Relaxed structures: CaHgSn

Films of CaHgSn were cut with (10-10) or (11-20) faces. Each has the bulk's composition, and bare surfaces. The in-plane lattice was held at the bulk's, and all atoms relaxed.

The (11-20) surface of CaHgSn (P63mc), 9.6 Å film, relaxed in r2SCAN:
24
Lattice="7.8083 0 0 0 8.3717 0 0 0 20.2082" pbc="T T F"
Sn 1.706 1.615 6.215
Sn 5.61 6.757 6.215
Hg 6.708 0.963 6.389
Hg 2.804 7.409 6.389
Ca 7.613 4.112 6.671
Ca 3.709 4.259 6.671
Sn 5.519 2.729 8.732
Sn 1.615 5.643 8.732
Hg 2.24 2.681 8.902
Hg 6.144 5.691 8.902
Ca 0.036 0.035 9.04
Ca 3.94 8.337 9.04
Ca 0.036 4.221 11.168
Ca 3.94 4.151 11.168
Hg 6.144 1.505 11.306
Hg 2.24 6.867 11.306
Sn 1.615 1.457 11.476
Sn 5.519 6.915 11.476
Ca 3.709 0.074 13.537
Ca 7.613 8.298 13.537
Hg 2.804 3.223 13.819
Hg 6.708 5.149 13.819
Sn 5.61 2.571 13.993
Sn 1.706 5.801 13.993

The (11-20) surface of CaHgSn (P63mc), 9.6 Å film, relaxed in PBEsol:
24
Lattice="7.6522 0 0 0 8.3233 0 0 0 20.2082" pbc="T T F"
Sn 1.665 1.562 6.273
Sn 5.491 6.761 6.273
Hg 6.463 1.072 6.475
Hg 2.637 7.251 6.475
Ca 7.498 4.123 6.642
Ca 3.672 4.2 6.642
Sn 5.423 2.744 8.771
Sn 1.597 5.58 8.771
Hg 2.237 2.683 8.914
Hg 6.063 5.64 8.914
Ca 0.06 0.019 8.996
Ca 3.886 8.304 8.996
Ca 3.886 4.143 11.213
Ca 0.06 4.181 11.213
Hg 6.063 1.479 11.294
Hg 2.237 6.845 11.294
Sn 1.597 1.418 11.437
Sn 5.423 6.905 11.437
Ca 3.672 0.039 13.566
Ca 7.498 8.285 13.566
Hg 2.637 3.089 13.733
Hg 6.463 5.234 13.733
Sn 5.491 2.599 13.935
Sn 1.665 5.724 13.935
